Relaxed structures: Fe3Ge

In Fe3Ge, a fraction x of the Ge atoms was replaced by Si. Every composition used one cell of 16 atoms with 4 of these sites, and the atoms and the lattice relaxed.

Fe3Ge (Fm-3m), spin-polarized, relaxed in MS2 (VASP) (doubtful: the cells may be in different spin or electronic states, so their differences needn't come from the stated change):
{"group": "Fm-3m", "cell": {"a": 5.668}, "sites": [["Fe", "4a", 0, 0, 0], ["Fe", "8c", 0.25, 0.25, 0.25], ["Ge", "4b", 0, 0, 0.5]]}

Fe12SiGe3 (Pm-3m), spin-polarized, relaxed in MS2 (VASP) (doubtful: the cells may be in different spin or electronic states, so their differences needn't come from the stated change):
{"group": "Pm-3m", "cell": {"a": 5.618}, "sites": [["Fe", "1a", 0, 0, 0], ["Fe", "3c", 0, 0.5, 0.5], ["Fe", "8g", 0.2536, 0.2536, 0.2536], ["Ge", "3d", 0, 0, 0.5], ["Si", "1b", 0.5, 0.5, 0.5]]}

Fe6SiGe (P4/mmm), spin-polarized, relaxed in PBEsol (VASP):
{"group": "P4/mmm", "cell": {"a": 3.945, "c": 5.591}, "sites": [["Fe", "1a", 0, 0, 0], ["Fe", "1d", 0.5, 0.5, 0.5], ["Fe", "4i", 0, 0.5, 0.2555], ["Ge", "1c", 0.5, 0.5, 0], ["Si", "1b", 0, 0, 0.5]]}

Fe6SiGe (P4/mmm), spin-polarized, relaxed in MS2 (VASP) (doubtful: the cells may be in different spin or electronic states, so their differences needn't come from the stated change):
{"group": "P4/mmm", "cell": {"a": 3.935, "c": 5.6}, "sites": [["Fe", "1a", 0, 0, 0], ["Fe", "1d", 0.5, 0.5, 0.5], ["Fe", "4i", 0, 0.5, 0.2562], ["Ge", "1c", 0.5, 0.5, 0], ["Si", "1b", 0, 0, 0.5]]}

Fe12Si3Ge (Pm-3m), spin-polarized, relaxed in MS2 (VASP) (doubtful: the cells may be in different spin or electronic states, so their differences needn't come from the stated change):
{"group": "Pm-3m", "cell": {"a": 5.55}, "sites": [["Fe", "1b", 0.5, 0.5, 0.5], ["Fe", "3d", 0, 0, 0.5], ["Fe", "8g", 0.2531, 0.2531, 0.2531], ["Ge", "1a", 0, 0, 0], ["Si", "3c", 0, 0.5, 0.5]]}

Fe3Si (Fm-3m), spin-polarized, relaxed in PBEsol (VASP):
{"group": "Fm-3m", "cell": {"a": 5.53}, "sites": [["Fe", "4a", 0, 0, 0], ["Fe", "8c", 0.25, 0.25, 0.25], ["Si", "4b", 0, 0, 0.5]]}

Fe3Si (Fm-3m), spin-polarized, relaxed in MS2 (VASP) (doubtful: the cells may be in different spin or electronic states, so their differences needn't come from the stated change):
{"group": "Fm-3m", "cell": {"a": 5.524}, "sites": [["Fe", "4a", 0, 0, 0], ["Fe", "8c", 0.25, 0.25, 0.25], ["Si", "4b", 0, 0, 0.5]]}
